Relaxed structures: Sn2Si3Ge5

The amount of P in Sn2Si3Ge5 was varied, by putting it in place of one Ge atom (next to 4 Si) in cells of 20 and 10 atoms. In each cell the atoms and the lattice relaxed.

Sn2Si3Ge5 (Imm2), relaxed in r2SCAN (VASP):
{"group": "Imm2", "cell": {"a": 4.075, "b": 20.452, "c": 5.757}, "sites": [["Ge", "2b", 0, 0.5, 0.7341], ["Ge", "4d", 0, 0.0916, 0.7325], ["Ge", "4d", 0, 0.3086, 0.778], ["Si", "2a", 0, 0, 0.9959], ["Si", "4d", 0, 0.4076, 0.9984], ["Sn", "4d", 0, 0.1964, 0.0011]]}

Sn2Si3Ge5 (Imm2), relaxed in PBEsol (GPAW):
{"group": "Imm2", "cell": {"a": 4.077, "b": 20.442, "c": 5.755}, "sites": [["Ge", "2a", 0, 0, 0.7339], ["Ge", "4d", 0, 0.1916, 0.7773], ["Ge", "4d", 0, 0.4081, 0.7329], ["Si", "2b", 0, 0.5, 0.9966], ["Si", "4d", 0, 0.0924, 0.9988], ["Sn", "4d", 0, 0.3035, 0.0006]]}

Sn2Si3Ge5 (Imm2), relaxed in AM05 (SIESTA):
{"group": "Imm2", "cell": {"a": 4.097, "b": 20.551, "c": 5.784}, "sites": [["Ge", "2b", 0, 0.5, 0.2663], ["Ge", "4d", 0, 0.0916, 0.2675], ["Ge", "4d", 0, 0.3087, 0.2221], ["Si", "2a", 0, 0, 0.0037], ["Si", "4d", 0, 0.4077, 0.0012], ["Sn", "4d", 0, 0.1964, 0.9992]]}

P substituting for Ge (next to 4 Si) in Sn2Si3Ge5 (Imm2), 10% P, relaxed in r2SCAN (VASP):
20
Lattice="4.1003 0 5.6403 4.1087 0 -5.6464 2.0544 10.2478 -2.8232" pbc="T T T"
Ge 6.147 8.408 -6.963
Sn 4.129 4.011 -5.642
Si 4.114 8.36 -5.644
Ge 4.115 6.325 -4.403
Ge 4.092 1.84 -4.14
Si 6.156 1.812 -2.811
Si 2.059 1.888 -2.82
Sn 2.074 6.237 -2.819
Sn 6.141 6.199 -2.794
Ge 2.06 3.922 -1.579
Ge 6.148 3.86 -1.548
Ge 2.058 0 -1.331
P 6.152 0 -1.318
Ge 6.171 8.397 -1.314
Si 4.122 0 -0.037
Sn 4.087 4.049 0.029
Si 4.101 8.435 0.012
Ge 4.094 6.388 1.276
Ge 4.117 1.85 1.509
Si 4.083 0 5.593

P substituting for Ge (next to 4 Si) in Sn2Si3Ge5 (Imm2), 10% P, relaxed in PBEsol (GPAW):
20
Lattice="4.1032 0 5.6347 4.1108 0 -5.6403 2.0554 10.2386 -2.8201" pbc="T T T"
Ge 6.148 8.399 -6.958
Sn 4.132 4.006 -5.635
Si 4.117 8.352 -5.639
Ge 4.119 6.313 -4.393
Ge 4.093 1.839 -4.138
Si 6.158 1.803 -2.814
Si 2.061 1.887 -2.819
Sn 2.077 6.232 -2.815
Sn 6.143 6.187 -2.785
Ge 2.063 3.925 -1.573
Ge 6.151 3.853 -1.539
Ge 2.059 0 -1.326
P 6.155 0 -1.316
Ge 6.177 8.385 -1.314
Si 4.133 0 -0.043
Sn 4.088 4.052 0.035
Si 4.103 8.435 0.006
Ge 4.096 6.386 1.281
Ge 4.121 1.854 1.506
Si 4.078 0 5.578

P substituting for Ge (next to 4 Si) in Sn2Si3Ge5 (Imm2), 10% P, relaxed in AM05 (SIESTA):
20
Lattice="4.1298 0 5.6771 4.1345 0 -5.6805 2.0673 10.2731 -2.8403" pbc="T T T"
Ge 6.184 8.433 -7.002
Sn 4.154 4.019 -5.676
Si 4.14 8.386 -5.68
Ge 4.141 6.344 -4.426
Ge 4.116 1.84 -4.162
Si 6.195 1.802 -2.833
Si 2.072 1.887 -2.84
Sn 6.182 6.209 -2.811
Sn 2.087 6.254 -2.835
Ge 2.074 3.929 -1.586
Ge 6.191 3.857 -1.554
Ge 2.071 0 -1.332
P 6.192 0 -1.319
Ge 6.215 8.418 -1.318
Si 4.157 0 -0.041
Sn 4.115 4.064 0.03
Si 4.128 8.471 0.007
Ge 4.124 6.416 1.287
Ge 4.148 1.855 1.523
Si 4.105 0 5.621

P substituting for Ge (next to 4 Si) in Sn2Si3Ge5 (Imm2), 20% P, relaxed in r2SCAN (VASP):
10
Lattice="4.2562 0 0.0001 -0.0001 0 5.4311 2.1281 -10.0645 2.7156" pbc="T T T"
Ge 4.256 -1.736 1.471
Si 2.128 -1.74 2.71
Sn 2.128 -6.115 2.75
Ge 2.128 -3.778 3.966
Ge 2.128 -8.329 4.187
P 2.128 0 4.224
Si 0 0 5.211
Si 4.256 -8.325 5.425
Sn 4.256 -3.949 5.466
Ge 4.256 -6.286 6.682

P substituting for Ge (next to 4 Si) in Sn2Si3Ge5 (Imm2), 20% P, relaxed in PBEsol (GPAW):
10
Lattice="4.2713 0 0.0001 -0.0001 0 5.3971 2.1356 -10.0436 2.6986" pbc="T T T"
Ge 4.271 -1.724 1.465
Sn 2.136 -6.102 2.739
Si 2.136 -1.725 2.683
Ge 2.136 -3.766 3.948
Ge 2.136 -8.319 4.164
P 2.136 0 4.207
Si 0 0 5.157
Si 4.271 -8.318 5.381
Sn 4.271 -3.941 5.438
Ge 4.271 -6.277 6.646

P substituting for Ge (next to 4 Si) in Sn2Si3Ge5 (Imm2), 20% P, relaxed in AM05 (SIESTA):
10
Lattice="4.2819 0 0.0001 -0.0001 0 5.4362 2.1409 -10.0862 2.7181" pbc="T T T"
Ge 4.282 -1.724 1.477
Si 2.141 -1.727 2.706
Sn 2.141 -6.132 2.758
Ge 2.141 -3.777 3.97
Ge 2.141 -8.363 4.195
P 2.141 0 4.242
Si 0 0 5.195
Si 4.282 -8.359 5.424
Sn 4.282 -3.954 5.477
Ge 4.282 -6.31 6.688
